Au4Ag (C2/m)

The starting structure is that of Au (Fm-3m), with 1/5 of the Au replaced by Ag in one ordered arrangement.

We optimised the atoms and lattice with plane-wave PBEsol in VASP, keeping the symmetry. For comparison we relaxed it with the machine-learned potential PET-OMAD-S.

Computing times, on virtual CPUs of a shared server
Method | k-points | One run
PBEsol (VASP) | 12×12×12 | 4 min on 2 CPUs
PET-OMAD-S | n/a | under 1 s on 1 CPU
One run is the wall time to compute the 5-atom cell from scratch, at fixed geometry with those k-points, plus any analysis of its bands, orbitals and charges, which differs between methods.

The density of states is a broadened average over interpolated bands, and can be 20% or more from the value at the Fermi level itself. The k-mesh alone can make changes of about 3% in the density of states, so its trend here is hardly resolved.

Method | Formation energy (eV/atom) | Volume per atom (Å³) | Bulk modulus (GPa) | Density of states at E_F (states/eV per atom)
PBEsol | −0.030 | 16.91 | n/a | 0.28
PET-OMAD-S | −0.023 | 16.88 | 147 | n/a

It has no band gap in PBEsol.

A sample of this composition has been made, with a cell that fits Fm-3m (McKeehan, 1922).

At 0 K, PET-OMAD-S finds no imaginary vibration in a supercell of 80 atoms.

The crystal is monoclinic, C2/m (No. 12), with a = 9.533 Å, b = 2.887 Å, c = 7.047 Å, β = 119.4°. Its sites are Ag 2a (0, 0, 0); Au 4i (0.800, 0, 0.198), 4i (0.399, 0, 0.600).